Relaxed structures: Zr4P3O

Shear strain was applied to Zr4P3O between [001] and [010]. The strain is the decrease of the right angle between them, in hundredths of a radian. Indices refer to the conventional cell of the ordered crystal (Cmmm). On the cubic axes of the simpler crystal in which P and O aren't told apart, [001] is of the type <110> and [010] is of the type <100>. Only the atoms relaxed in the strained cells.

Zr4P3O (Cmmm), relaxed in MS-PBEl (VASP):
{"group": "Cmmm", "cell": {"a": 7.273, "b": 10.26, "c": 3.639}, "sites": [["O", "2c", 0, 0.5, 0.5], ["P", "2d", 0, 0, 0.5], ["P", "4e", 0.25, 0.25, 0], ["Zr", "4g", 0.2372, 0.5, 0], ["Zr", "4j", 0, 0.2653, 0.5]]}

Zr4P3O (Cmmm), relaxed in LDA (SIESTA):
{"group": "Cmmm", "cell": {"a": 7.149, "b": 10.106, "c": 3.578}, "sites": [["O", "2c", 0, 0.5, 0.5], ["P", "2d", 0, 0, 0.5], ["P", "4e", 0.25, 0.25, 0], ["Zr", "4g", 0.2278, 0.5, 0], ["Zr", "4j", 0, 0.2658, 0.5]]}

Zr4P3O (Cmmm), +1.2% shear strain between [001] and [010], relaxed in r2SCAN (VASP):
{"group": "C2/m", "cell": {"a": 10.252, "b": 7.27, "c": 3.637, "beta": 90.69}, "sites": [["O", "2d", 0, 0.5, 0.5], ["P", "2c", 0, 0, 0.5], ["P", "4e", 0.25, 0.25, 0], ["Zr", "4g", 0, 0.2619, 0], ["Zr", "4i", 0.2349, 0.5, 0.4997]]}

Zr4P3O (Cmmm), +1.2% shear strain between [001] and [010], relaxed in PBEsol (VASP):
{"group": "C2/m", "cell": {"a": 10.166, "b": 7.197, "c": 3.599, "beta": 90.69}, "sites": [["O", "2d", 0, 0.5, 0.5], ["P", "2c", 0, 0, 0.5], ["P", "4e", 0.25, 0.25, 0], ["Zr", "4g", 0, 0.271, 0], ["Zr", "4i", 0.2337, 0.5, 0.5]]}

Zr4P3O (Cmmm), +1.2% shear strain between [001] and [010], relaxed in MS-PBEl (VASP):
{"group": "C2/m", "cell": {"a": 10.26, "b": 7.274, "c": 3.639, "beta": 90.69}, "sites": [["O", "2d", 0, 0.5, 0.5], ["P", "2c", 0, 0, 0.5], ["P", "4e", 0.25, 0.25, 0], ["Zr", "4g", 0, 0.2628, 0], ["Zr", "4i", 0.2347, 0.5, 0.4997]]}

Zr4P3O (Cmmm), +1.2% shear strain between [001] and [010], relaxed in LDA (SIESTA):
{"group": "C2/m", "cell": {"a": 10.106, "b": 7.148, "c": 3.578, "beta": 90.69}, "sites": [["O", "2d", 0, 0.5, 0.5], ["P", "2c", 0, 0, 0.5], ["P", "4e", 0.25, 0.25, 0], ["Zr", "4g", 0, 0.272, 0], ["Zr", "4i", 0.2342, 0.5, 0.5]]}

Zr4P3O (Cmmm), +2.4% shear strain between [001] and [010], relaxed in r2SCAN (VASP):
{"group": "C2/m", "cell": {"a": 10.253, "b": 7.27, "c": 3.637, "beta": 91.38}, "sites": [["O", "2d", 0, 0.5, 0.5], ["P", "2c", 0, 0, 0.5], ["P", "4e", 0.25, 0.25, 0], ["Zr", "4g", 0, 0.2621, 0], ["Zr", "4i", 0.235, 0.5, 0.4994]]}

Zr4P3O (Cmmm), +2.4% shear strain between [001] and [010], relaxed in PBEsol (VASP):
{"group": "C2/m", "cell": {"a": 10.167, "b": 7.197, "c": 3.6, "beta": 91.38}, "sites": [["O", "2d", 0, 0.5, 0.5], ["P", "2c", 0, 0, 0.5], ["P", "4e", 0.25, 0.25, 0], ["Zr", "4g", 0, 0.271, 0], ["Zr", "4i", 0.2337, 0.5, 0.4999]]}

Zr4P3O (Cmmm), +2.4% shear strain between [001] and [010], relaxed in MS-PBEl (VASP):
{"group": "C2/m", "cell": {"a": 10.261, "b": 7.274, "c": 3.639, "beta": 91.38}, "sites": [["O", "2d", 0, 0.5, 0.5], ["P", "2c", 0, 0, 0.5], ["P", "4e", 0.25, 0.25, 0], ["Zr", "4g", 0, 0.2629, 0], ["Zr", "4i", 0.2348, 0.5, 0.4993]]}

Zr4P3O (Cmmm), +2.4% shear strain between [001] and [010], relaxed in LDA (SIESTA):
{"group": "C2/m", "cell": {"a": 10.107, "b": 7.148, "c": 3.579, "beta": 91.38}, "sites": [["O", "2d", 0, 0.5, 0.5], ["P", "2c", 0, 0, 0.5], ["P", "4e", 0.25, 0.25, 0], ["Zr", "4g", 0, 0.2715, 0], ["Zr", "4i", 0.2341, 0.5, 0.4999]]}

Zr4P3O (Cmmm), +3.6% shear strain between [001] and [010], relaxed in r2SCAN (VASP):
{"group": "C2/m", "cell": {"a": 10.254, "b": 7.27, "c": 3.638, "beta": 92.06}, "sites": [["O", "2d", 0, 0.5, 0.5], ["P", "2c", 0, 0, 0.5], ["P", "4e", 0.25, 0.25, 0], ["Zr", "4g", 0, 0.2623, 0], ["Zr", "4i", 0.2351, 0.5, 0.4991]]}

Zr4P3O (Cmmm), +3.6% shear strain between [001] and [010], relaxed in PBEsol (VASP):
{"group": "C2/m", "cell": {"a": 10.168, "b": 7.197, "c": 3.6, "beta": 92.06}, "sites": [["O", "2d", 0, 0.5, 0.5], ["P", "2c", 0, 0, 0.5], ["P", "4e", 0.25, 0.25, 0], ["Zr", "4g", 0, 0.2709, 0], ["Zr", "4i", 0.2337, 0.5, 0.4998]]}

Zr4P3O (Cmmm), +3.6% shear strain between [001] and [010], relaxed in MS-PBEl (VASP):
{"group": "C2/m", "cell": {"a": 10.262, "b": 7.274, "c": 3.639, "beta": 92.06}, "sites": [["O", "2d", 0, 0.5, 0.5], ["P", "2c", 0, 0, 0.5], ["P", "4e", 0.25, 0.25, 0], ["Zr", "4g", 0, 0.2631, 0], ["Zr", "4i", 0.2349, 0.5, 0.499]]}

Zr4P3O (Cmmm), +3.6% shear strain between [001] and [010], relaxed in LDA (SIESTA):
{"group": "C2/m", "cell": {"a": 10.108, "b": 7.148, "c": 3.579, "beta": 92.06}, "sites": [["O", "2d", 0, 0.5, 0.5], ["P", "2c", 0, 0, 0.5], ["P", "4e", 0.25, 0.25, 0], ["Zr", "4g", 0, 0.2715, 0], ["Zr", "4i", 0.2341, 0.5, 0.4999]]}
